Relaxed structures: HfSiO4

Films of HfSiO4 with (110) faces were cut to different thicknesses. Each has the bulk's composition, and bare surfaces. The in-plane lattice was held at the bulk's, and all atoms relaxed.

The (110) surface of HfSiO4 (I41/amd), 4.7 Å film, relaxed in PBEsol (VASP):
12
Lattice="5.5144 0.0055 0 -2.298 5.0128 0 0 0 17.0479" pbc="T T F"
O 1.235 0.773 6.413
O 1.981 4.245 6.413
Si 0 0 7.174
Hf 1.608 2.509 7.475
O -0.266 1.385 8.128
O 3.482 3.633 8.128
O 2.491 1.388 8.92
O 0.725 3.631 8.92
Hf -1.149 2.506 9.573
Si 2.757 0.003 9.874
O 3.992 0.776 10.635
O -0.776 4.242 10.635

The (110) surface of HfSiO4 (I41/amd), 9.3 Å film, relaxed in PBEsol (VASP):
24
Lattice="5.5144 0.0055 0 -2.298 5.0128 0 0 0 21.7021" pbc="T T F"
O 1.227 0.785 6.431
O 1.989 4.233 6.431
Si 0 0 7.213
Hf 1.608 2.509 7.474
O -0.273 1.361 8.174
O 3.489 3.657 8.174
O 2.607 1.393 8.857
O 0.61 3.625 8.857
Si 2.757 0.003 9.712
Hf -1.149 2.506 9.677
O 4.059 0.457 10.571
O -0.843 4.562 10.571
O 0.306 2.055 11.131
O 2.91 2.963 11.131
Hf 0 0 12.025
Si 1.608 2.509 11.99
O 1.759 1.119 12.845
O 1.458 3.899 12.845
O 4.638 1.151 13.528
O -1.422 3.868 13.528
Hf 2.757 0.003 14.228
Si -1.149 2.506 14.489
O 3.138 1.726 15.271
O 0.078 3.292 15.271
